Relaxed structures: RuNiGe2

Biaxial strain was applied to RuNiGe2 in the (010) plane. Positive strain is tensile. Indices refer to the conventional cell of the ordered crystal (Pmn21). The atoms and the rest of the lattice relaxed, so that the only stress is the imposed one.

RuNiGe2 (Pmn21), -1% biaxial strain in the (010) plane, relaxed in r2SCAN (VASP):
{"group": "Pmn2_1", "cell": {"a": 3.134, "b": 5.642, "c": 6.308}, "sites": [["Ge", "2a", 0, 0.4351, 0.064], ["Ge", "2a", 0, 0.9489, 0.4361], ["Ni", "2a", 0, 0.749, 0.8023], ["Ru", "2a", 0, 0.2549, 0.6976]]}

RuNiGe2 (Pmn21), -1% biaxial strain in the (010) plane, relaxed in PBEsol (VASP):
{"group": "Pmn2_1", "cell": {"a": 3.109, "b": 5.655, "c": 6.273}, "sites": [["Ge", "2a", 0, 0.435, 0.0634], ["Ge", "2a", 0, 0.9493, 0.4361], ["Ni", "2a", 0, 0.75, 0.8043], ["Ru", "2a", 0, 0.256, 0.6962]]}

RuNiGe2 (Pmn21), -2% biaxial strain in the (010) plane, relaxed in r2SCAN (VASP):
{"group": "Pmn2_1", "cell": {"a": 3.102, "b": 5.702, "c": 6.244}, "sites": [["Ge", "2a", 0, 0.4349, 0.064], ["Ge", "2a", 0, 0.9483, 0.4366], ["Ni", "2a", 0, 0.7494, 0.8039], ["Ru", "2a", 0, 0.2555, 0.6956]]}

RuNiGe2 (Pmn21), -2% biaxial strain in the (010) plane, relaxed in PBEsol (VASP):
{"group": "Pmn2_1", "cell": {"a": 3.077, "b": 5.724, "c": 6.21}, "sites": [["Ge", "2a", 0, 0.4348, 0.0634], ["Ge", "2a", 0, 0.9484, 0.4368], ["Ni", "2a", 0, 0.7505, 0.8058], ["Ru", "2a", 0, 0.2565, 0.694]]}

RuNiGe2 (Pmn21), -3% biaxial strain in the (010) plane, relaxed in r2SCAN (VASP):
{"group": "Pmn2_1", "cell": {"a": 3.07, "b": 5.77, "c": 6.181}, "sites": [["Ge", "2a", 0, 0.4347, 0.0641], ["Ge", "2a", 0, 0.9479, 0.437], ["Ni", "2a", 0, 0.7498, 0.8053], ["Ru", "2a", 0, 0.256, 0.6936]]}

RuNiGe2 (Pmn21), -3% biaxial strain in the (010) plane, relaxed in PBEsol (VASP):
{"group": "Pmn2_1", "cell": {"a": 3.046, "b": 5.801, "c": 6.147}, "sites": [["Ge", "2a", 0, 0.435, 0.0633], ["Ge", "2a", 0, 0.9477, 0.4376], ["Ni", "2a", 0, 0.7511, 0.8071], ["Ru", "2a", 0, 0.257, 0.6919]]}

RuNiGe2 (Pmn21), -3% biaxial strain in the (010) plane, other dimensions held, relaxed in r2SCAN (VASP):
{"group": "Pmn2_1", "cell": {"a": 3.07, "b": 5.592, "c": 6.181}, "sites": [["Ge", "2a", 0, 0.4325, 0.0639], ["Ge", "2a", 0, 0.9467, 0.4371], ["Ni", "2a", 0, 0.751, 0.8042], ["Ru", "2a", 0, 0.2567, 0.6949]]}

RuNiGe2 (Pmn21), -3% biaxial strain in the (010) plane, other dimensions held, relaxed in PBEsol (VASP):
{"group": "Pmn2_1", "cell": {"a": 3.046, "b": 5.594, "c": 6.147}, "sites": [["Ge", "2a", 0, 0.4322, 0.0632], ["Ge", "2a", 0, 0.9468, 0.4374], ["Ni", "2a", 0, 0.7519, 0.8057], ["Ru", "2a", 0, 0.2577, 0.6937]]}
